Relaxed structures: Al2NP

The amount of Si in Al2NP was varied, by putting it in place of one Al atom (4-fold site) in cells of 28, 16 and 8 atoms. In each cell the atoms and the lattice relaxed.

Si substituting for Al (4-fold site) in Al2NP (R3m), 7.14% Si, relaxed in PBEsol (VASP) (doubtful):
{"group": "R3", "cell": {"a": 9.086, "c": 17.345}, "sites": [["Al", "3a", 0, 0, 0.3066], ["Al", "9b", 0.0452, 0.8089, 0.5021], ["Al", "9b", 0.0487, 0.8068, 0.9713], ["Al", "9b", 0.1427, 0.4295, 0.3069], ["Al", "9b", 0.1468, 0.4319, 0.8354], ["N", "3a", 0, 0, 0.9358], ["N", "9b", 0.0457, 0.8091, 0.6115], ["N", "9b", 0.1425, 0.4294, 0.9448], ["P", "3a", 0, 0, 0.4402], ["P", "9b", 0.0499, 0.8107, 0.1057], ["P", "9b", 0.1452, 0.4326, 0.4438], ["Si", "3a", 0, 0, 0.8315]]}

Si substituting for Al (4-fold site) in Al2NP (R3m), 12.5% Si, relaxed in PBEsol (VASP):
{"group": "R3m", "cell": {"a": 6.861, "c": 17.339}, "sites": [["Al", "3a", 0, 0, 0.5746], ["Al", "9b", 0.0046, 0.5023, 0.0439], ["Al", "9b", 0.1693, 0.3385, 0.9091], ["N", "3a", 0, 0, 0.9439], ["N", "9b", 0.0014, 0.5007, 0.9353], ["P", "3a", 0, 0, 0.4405], ["P", "9b", 0.1677, 0.3354, 0.772], ["Si", "3a", 0, 0, 0.0493]]}

Si substituting for Al (4-fold site) in Al2NP (R3m), 25% Si, relaxed in PBEsol (VASP):
8
Lattice="3.414 -0.0001 -0.0001 -1.7071 -2.9565 0 -1.7073 0.9858 -11.477" pbc="T T T"
Al -0.282 -1.808 -11.334
N -0.282 -1.808 -9.41
Al -0.282 0.163 -8.976
P -0.282 0.163 -6.544
Si 1.425 -0.823 -5.531
N 1.425 -0.823 -3.762
Al -0.282 -1.809 -3.243
P -0.282 -1.809 -0.924
